Relaxed structures: In4NP3

In In4NP3, every P atom was replaced by As or Sb. Each began in the structure of In4NP3, and the atoms and the lattice relaxed within its symmetry.

In4NP3 (P3m1), relaxed in r2SCAN (our DFT code):
{"group": "P3m1", "cell": {"a": 4.02, "c": 13.188}, "sites": [["In", "1b", "1/3", "2/3", 0.5235], ["In", "1b", "1/3", "2/3", 0.9929], ["In", "1c", "2/3", "1/3", 0.2581], ["In", "1c", "2/3", "1/3", 0.728], ["N", "1b", "1/3", "2/3", 0.688], ["P", "1b", "1/3", "2/3", 0.1864], ["P", "1c", "2/3", "1/3", 0.4512], ["P", "1c", "2/3", "1/3", 0.9221]]}

In4NP3 (P3m1), relaxed in PBEsol (our DFT code):
{"group": "P3m1", "cell": {"a": 3.999, "c": 13.147}, "sites": [["In", "1b", "1/3", "2/3", 0.5238], ["In", "1b", "1/3", "2/3", 0.993], ["In", "1c", "2/3", "1/3", 0.2583], ["In", "1c", "2/3", "1/3", 0.7275], ["N", "1b", "1/3", "2/3", 0.6884], ["P", "1b", "1/3", "2/3", 0.1862], ["P", "1c", "2/3", "1/3", 0.4509], ["P", "1c", "2/3", "1/3", 0.9218]]}

In4NP3 (P3m1), relaxed in r2SCAN+SOC (our DFT code):
{"group": "P3m1", "cell": {"a": 4.019, "c": 13.185}, "sites": [["In", "1b", "1/3", "2/3", 0.5235], ["In", "1b", "1/3", "2/3", 0.9929], ["In", "1c", "2/3", "1/3", 0.2581], ["In", "1c", "2/3", "1/3", 0.728], ["N", "1b", "1/3", "2/3", 0.688], ["P", "1b", "1/3", "2/3", 0.1864], ["P", "1c", "2/3", "1/3", 0.4512], ["P", "1c", "2/3", "1/3", 0.9221]]}

In4NP3 (P3m1), relaxed in TM (VASP):
{"group": "P3m1", "cell": {"a": 3.997, "c": 13.166}, "sites": [["In", "1b", "1/3", "2/3", 0.5245], ["In", "1b", "1/3", "2/3", 0.9931], ["In", "1c", "2/3", "1/3", 0.2584], ["In", "1c", "2/3", "1/3", 0.7268], ["N", "1b", "1/3", "2/3", 0.6894], ["P", "1b", "1/3", "2/3", 0.1859], ["P", "1c", "2/3", "1/3", 0.4509], ["P", "1c", "2/3", "1/3", 0.921]]}

In4NP3 (P3m1), relaxed in HSE06 (our DFT code):
{"group": "P3m1", "cell": {"a": 4.015, "c": 13.168}, "sites": [["In", "1b", "1/3", "2/3", 0.5236], ["In", "1b", "1/3", "2/3", 0.9929], ["In", "1c", "2/3", "1/3", 0.258], ["In", "1c", "2/3", "1/3", 0.728], ["N", "1b", "1/3", "2/3", 0.6878], ["P", "1b", "1/3", "2/3", 0.1864], ["P", "1c", "2/3", "1/3", 0.4513], ["P", "1c", "2/3", "1/3", 0.922]]}

In4NAs3 (P3m1), relaxed in r2SCAN (our DFT code):
{"group": "P3m1", "cell": {"a": 4.127, "c": 13.582}, "sites": [["As", "1b", "1/3", "2/3", 0.1859], ["As", "1c", "2/3", "1/3", 0.4533], ["As", "1c", "2/3", "1/3", 0.919], ["In", "1b", "1/3", "2/3", 0.5286], ["In", "1b", "1/3", "2/3", 0.9916], ["In", "1c", "2/3", "1/3", 0.2599], ["In", "1c", "2/3", "1/3", 0.7238], ["N", "1b", "1/3", "2/3", 0.6879]]}

In4NAs3 (P3m1), relaxed in PBEsol (our DFT code):
{"group": "P3m1", "cell": {"a": 4.107, "c": 13.555}, "sites": [["As", "1b", "1/3", "2/3", 0.1856], ["As", "1c", "2/3", "1/3", 0.4532], ["As", "1c", "2/3", "1/3", 0.9185], ["In", "1b", "1/3", "2/3", 0.5292], ["In", "1b", "1/3", "2/3", 0.9917], ["In", "1c", "2/3", "1/3", 0.2602], ["In", "1c", "2/3", "1/3", 0.7232], ["N", "1b", "1/3", "2/3", 0.6885]]}

In4NAs3 (P3m1), relaxed in r2SCAN+SOC (our DFT code):
{"group": "P3m1", "cell": {"a": 4.125, "c": 13.579}, "sites": [["As", "1b", "1/3", "2/3", 0.1859], ["As", "1c", "2/3", "1/3", 0.4533], ["As", "1c", "2/3", "1/3", 0.919], ["In", "1b", "1/3", "2/3", 0.5286], ["In", "1b", "1/3", "2/3", 0.9917], ["In", "1c", "2/3", "1/3", 0.2599], ["In", "1c", "2/3", "1/3", 0.7238], ["N", "1b", "1/3", "2/3", 0.6879]]}

In4NAs3 (P3m1), relaxed in TM (VASP):
{"group": "P3m1", "cell": {"a": 4.102, "c": 13.552}, "sites": [["As", "1b", "1/3", "2/3", 0.1853], ["As", "1c", "2/3", "1/3", 0.4534], ["As", "1c", "2/3", "1/3", 0.9175], ["In", "1b", "1/3", "2/3", 0.5298], ["In", "1b", "1/3", "2/3", 0.9915], ["In", "1c", "2/3", "1/3", 0.2604], ["In", "1c", "2/3", "1/3", 0.7222], ["N", "1b", "1/3", "2/3", 0.6899]]}

In4NAs3 (P3m1), relaxed in HSE06 (our DFT code):
{"group": "P3m1", "cell": {"a": 4.126, "c": 13.554}, "sites": [["As", "1b", "1/3", "2/3", 0.1861], ["As", "1c", "2/3", "1/3", 0.4536], ["As", "1c", "2/3", "1/3", 0.9191], ["In", "1b", "1/3", "2/3", 0.5284], ["In", "1b", "1/3", "2/3", 0.9916], ["In", "1c", "2/3", "1/3", 0.2597], ["In", "1c", "2/3", "1/3", 0.7239], ["N", "1b", "1/3", "2/3", 0.6876]]}

In4NSb3 (P3m1), unstable to distortion according to a learned potential, relaxed in r2SCAN (our DFT code):
{"group": "P3m1", "cell": {"a": 4.371, "c": 14.505}, "sites": [["In", "1b", "1/3", "2/3", 0.5389], ["In", "1b", "1/3", "2/3", 0.99], ["In", "1c", "2/3", "1/3", 0.263], ["In", "1c", "2/3", "1/3", 0.7161], ["N", "1b", "1/3", "2/3", 0.6868], ["Sb", "1b", "1/3", "2/3", 0.1851], ["Sb", "1c", "2/3", "1/3", 0.4564], ["Sb", "1c", "2/3", "1/3", 0.9137]]}

In4NSb3 (P3m1), unstable to distortion according to a learned potential, relaxed in r2SCAN+SOC (our DFT code):
{"group": "P3m1", "cell": {"a": 4.369, "c": 14.503}, "sites": [["In", "1b", "1/3", "2/3", 0.5389], ["In", "1b", "1/3", "2/3", 0.9901], ["In", "1c", "2/3", "1/3", 0.2631], ["In", "1c", "2/3", "1/3", 0.7158], ["N", "1b", "1/3", "2/3", 0.6868], ["Sb", "1b", "1/3", "2/3", 0.1851], ["Sb", "1c", "2/3", "1/3", 0.4565], ["Sb", "1c", "2/3", "1/3", 0.9136]]}

In4NSb3 (P3m1), unstable to distortion according to a learned potential, relaxed in TM (VASP):
{"group": "P3m1", "cell": {"a": 4.314, "c": 14.498}, "sites": [["In", "1b", "1/3", "2/3", 0.5407], ["In", "1b", "1/3", "2/3", 0.9907], ["In", "1c", "2/3", "1/3", 0.2643], ["In", "1c", "2/3", "1/3", 0.7137], ["N", "1b", "1/3", "2/3", 0.6891], ["Sb", "1b", "1/3", "2/3", 0.1841], ["Sb", "1c", "2/3", "1/3", 0.4563], ["Sb", "1c", "2/3", "1/3", 0.9111]]}

In4NSb3 (P3m1), unstable to distortion according to a learned potential, relaxed in HSE06 (our DFT code):
{"group": "P3m1", "cell": {"a": 4.367, "c": 14.455}, "sites": [["In", "1b", "1/3", "2/3", 0.5386], ["In", "1b", "1/3", "2/3", 0.9898], ["In", "1c", "2/3", "1/3", 0.2628], ["In", "1c", "2/3", "1/3", 0.7166], ["N", "1b", "1/3", "2/3", 0.6865], ["Sb", "1b", "1/3", "2/3", 0.1851], ["Sb", "1c", "2/3", "1/3", 0.4566], ["Sb", "1c", "2/3", "1/3", 0.914]]}

In4NAs3 (P3m1), held on the lattice of In4NP3, relaxed in r2SCAN (our DFT code):
{"group": "P3m1", "cell": {"a": 4.02, "c": 13.193}, "sites": [["As", "1b", "1/3", "2/3", 0.1851], ["As", "1c", "2/3", "1/3", 0.453], ["As", "1c", "2/3", "1/3", 0.9177], ["In", "1b", "1/3", "2/3", 0.5292], ["In", "1b", "1/3", "2/3", 0.9914], ["In", "1c", "2/3", "1/3", 0.2599], ["In", "1c", "2/3", "1/3", 0.7229], ["N", "1b", "1/3", "2/3", 0.6908]]}

In4NAs3 (P3m1), held on the lattice of In4NP3, relaxed in PBEsol (our DFT code):
{"group": "P3m1", "cell": {"a": 4.001, "c": 13.139}, "sites": [["As", "1b", "1/3", "2/3", 0.1848], ["As", "1c", "2/3", "1/3", 0.453], ["As", "1c", "2/3", "1/3", 0.9171], ["In", "1b", "1/3", "2/3", 0.5298], ["In", "1b", "1/3", "2/3", 0.9913], ["In", "1c", "2/3", "1/3", 0.2601], ["In", "1c", "2/3", "1/3", 0.7221], ["N", "1b", "1/3", "2/3", 0.6918]]}

In4NAs3 (P3m1), held on the lattice of In4NP3, relaxed in r2SCAN+SOC (our DFT code):
{"group": "P3m1", "cell": {"a": 4.018, "c": 13.189}, "sites": [["As", "1b", "1/3", "2/3", 0.1851], ["As", "1c", "2/3", "1/3", 0.4529], ["As", "1c", "2/3", "1/3", 0.9177], ["In", "1b", "1/3", "2/3", 0.5292], ["In", "1b", "1/3", "2/3", 0.9914], ["In", "1c", "2/3", "1/3", 0.2599], ["In", "1c", "2/3", "1/3", 0.7229], ["N", "1b", "1/3", "2/3", 0.6908]]}

In4NAs3 (P3m1), held on the lattice of In4NP3, relaxed in TM (VASP):
{"group": "P3m1", "cell": {"a": 3.997, "c": 13.163}, "sites": [["As", "1b", "1/3", "2/3", 0.1843], ["As", "1c", "2/3", "1/3", 0.453], ["As", "1c", "2/3", "1/3", 0.916], ["In", "1b", "1/3", "2/3", 0.5307], ["In", "1b", "1/3", "2/3", 0.9912], ["In", "1c", "2/3", "1/3", 0.2604], ["In", "1c", "2/3", "1/3", 0.7212], ["N", "1b", "1/3", "2/3", 0.6931]]}

In4NAs3 (P3m1), held on the lattice of In4NP3, relaxed in HSE06 (our DFT code):
{"group": "P3m1", "cell": {"a": 4.014, "c": 13.174}, "sites": [["As", "1b", "1/3", "2/3", 0.1852], ["As", "1c", "2/3", "1/3", 0.4531], ["As", "1c", "2/3", "1/3", 0.9177], ["In", "1b", "1/3", "2/3", 0.5291], ["In", "1b", "1/3", "2/3", 0.9915], ["In", "1c", "2/3", "1/3", 0.2598], ["In", "1c", "2/3", "1/3", 0.7232], ["N", "1b", "1/3", "2/3", 0.6904]]}
